Relaxed structures: Sc3InN4

Films of Sc3InN4 with (11-20) faces were cut to different thicknesses. Each has the bulk's composition, and bare surfaces. Indices refer to the conventional cell of the ordered crystal (R-3m). On the cubic axes of the simpler crystal in which Sc and In aren't told apart, (11-20) is of the type {110}. The in-plane lattice was held at the bulk's, and all atoms relaxed.

The (11-20) surface of Sc3InN4 (R-3m), 4.8 Å film, relaxed in PBEsol (Quantum ESPRESSO):
24
Lattice="10.5106 -0.0003 0 -0.9751 5.459 0 0 0 16.2069" pbc="T T F"
In -0.488 2.73 6.444
N 9.04 0.679 6.525
N 0.495 4.78 6.525
Sc 5.255 0 6.627
Sc 2.389 1.466 6.6
N 6.188 2.027 6.6
N 3.348 3.432 6.6
Sc 7.146 3.993 6.6
In 0 0 8.103
N 3.813 0.695 8.103
Sc 7.638 1.353 8.103
N 1.117 2.061 8.103
Sc 4.768 2.729 8.103
N 8.419 3.398 8.103
Sc 1.897 4.106 8.103
N 5.722 4.763 8.103
Sc 5.255 0 9.58
Sc 2.389 1.466 9.607
N 6.188 2.027 9.607
N 3.348 3.432 9.607
Sc 7.146 3.993 9.607
N 9.04 0.679 9.682
N 0.495 4.78 9.682
In -0.488 2.73 9.763

The (11-20) surface of Sc3InN4 (R-3m), 6.4 Å film, relaxed in PBEsol (Quantum ESPRESSO):
32
Lattice="10.5106 -0.0003 0 -0.9751 5.459 0 0 0 17.8104" pbc="T T F"
N 9.031 0.7 6.503
In -0.488 2.73 6.52
N 0.504 4.759 6.503
Sc 5.255 0 6.662
Sc 2.38 1.413 6.655
N 6.213 2.07 6.686
N 3.323 3.389 6.686
Sc 7.155 4.046 6.655
In 0 0 7.953
N 3.82 0.679 7.964
Sc 7.659 1.368 7.976
Sc 4.768 2.729 8.005
Sc 1.877 4.091 7.976
N 5.715 4.78 7.964
N 1.033 2.048 8.053
N 8.503 3.41 8.053
Sc 5.255 0 9.805
N 8.99 0.681 9.758
Sc 2.364 1.361 9.835
N 6.203 2.051 9.846
N 3.333 3.408 9.846
Sc 7.171 4.097 9.835
N 0.545 4.778 9.758
In -0.488 2.73 9.857
N 3.81 0.659 11.124
Sc 4.768 2.729 11.149
N 5.725 4.8 11.124
Sc 7.643 1.317 11.155
Sc 1.893 4.142 11.155
In 0 0 11.29
N 0.992 2.03 11.307
N 8.544 3.429 11.307

The (11-20) surface of Sc3InN4 (R-3m), 8.0 Å film, relaxed in PBEsol (Quantum ESPRESSO):
40
Lattice="10.5106 -0.0003 0 -0.9751 5.459 0 0 0 19.4139" pbc="T T F"
N 9.038 0.716 6.504
In -0.488 2.73 6.455
N 0.498 4.742 6.504
Sc 2.399 1.439 6.633
Sc 7.136 4.02 6.633
Sc 5.255 0 6.663
N 6.204 2.062 6.652
N 3.331 3.397 6.652
In 0 0 7.981
N 3.823 0.676 8.042
Sc 7.628 1.38 8.042
Sc 1.907 4.079 8.042
N 5.712 4.782 8.042
N 1.079 2.046 8.07
Sc 4.768 2.729 8.082
N 8.457 3.413 8.07
Sc 5.255 0 9.707
N 9.047 0.67 9.707
Sc 2.366 1.358 9.707
N 6.186 2.022 9.707
In -0.488 2.73 9.707
N 3.35 3.437 9.707
Sc 7.17 4.1 9.707
N 0.489 4.788 9.707
N 1.079 2.046 11.344
Sc 4.768 2.729 11.332
N 8.457 3.413 11.344
In 0 0 11.433
N 3.823 0.676 11.372
Sc 7.628 1.38 11.372
Sc 1.907 4.079 11.372
N 5.712 4.782 11.372
Sc 5.255 0 12.751
Sc 2.399 1.439 12.781
N 6.204 2.062 12.762
N 3.331 3.397 12.762
Sc 7.136 4.02 12.781
N 9.038 0.716 12.91
N 0.498 4.742 12.91
In -0.488 2.73 12.959
